BaGe2Si2 (P-3m1)

BaGe2Si2 was derived from BaAl2Si2 (P-3m1) by replacing Al by Ge.

Our DFT code relaxed the cell in PBEsol, with our DFT code's soft PAW datasets, plane waves to 420 eV, Gaussian smearing of 0.1 eV. A copy was also relaxed with the machine-learned potential PET-OMat-S.

Computing times, on virtual CPUs of a shared Intel Xeon server
Method | k-points | One run
PBEsol (our DFT code) | 10×10×5 | 42 s on 1 CPU
r2SCAN (our DFT code) | 10×10×5 | 63 s on 1 CPU
SCAN+rVV10 (VASP) | 10×10×5 | not given
HSE06 (our DFT code) | 8×8×4 | 92 s on 2 CPUs
HISS+SOC (our DFT code) | 8×8×4 | 2.9 min on 8 CPUs
PET-OMat-S | n/a | under 1 s on 1 CPU
One run is the wall time to compute the 5-atom cell from scratch, at fixed geometry with those k-points, plus any analysis of its bands, orbitals and charges, which differs between methods.

PBEsol: This metal's shear constants change too much with the k-mesh or smearing to give. The plasma energy is the unscreened one, from the bands' slopes on the Fermi surface, which was sampled on a fine grid of its own, and not on the k-mesh. It is not the plasmon's energy, which is shifted by transitions between bands. Among metals that have been measured, Drude fits to optical data mostly come within 10% of such values for simple and noble metals. They are up to about 40% lower for transition metals and their compounds, and lower still for strongly correlated ones. The mean over directions is a root mean square. The resistivity is only the part that phonons cause in a perfect, ordered crystal, by the Boltzmann equation with harmonic phonons and no thermal expansion. In tests, half of 74 compounds measured 1.1 to 2 times r2SCAN's value, or 1.2 to 2.1 times PBEsol's, in part from their defects. A quarter measured more, carbides often several times as much, and a few about a third less than was computed. The mean over directions is the inverse of the mean conductivity, and is near a polycrystal's value.

The crystal is trigonal (P-3m1). Its primitive cell in extended XYZ format, in Å:
5
Lattice="4.398 0 0 -2.199 3.8088 0 0 0 7.0442" pbc="T T T"
Ge 0 2.539 2.485
Ge 2.199 1.27 4.559
Si 0 2.539 4.922
Si 2.199 1.27 2.122
Ba 0 0 0

Formation energy (eV/atom): PBEsol gives −0.213, PET-OMat-S gives −0.129
Volume per atom (Å³): PBEsol gives 23.60, PET-OMat-S gives 24.70
Resistivity from phonons at 300 K (mean over directions), in μΩ cm: PBEsol gives 19.4
Drude plasma energy (mean over directions), in eV: PBEsol gives 4.40

It has no band gap in PBEsol, and the states at the Fermi level are mainly Ge p and Si p. It has none in HSE06 or HISS+SOC either. r2SCAN in our DFT code disagrees on the resistivity from phonons at 300 K (mean over directions), giving 24.7 μΩ cm.

At 0 K, PBEsol finds no imaginary vibration in a supercell of 160 atoms.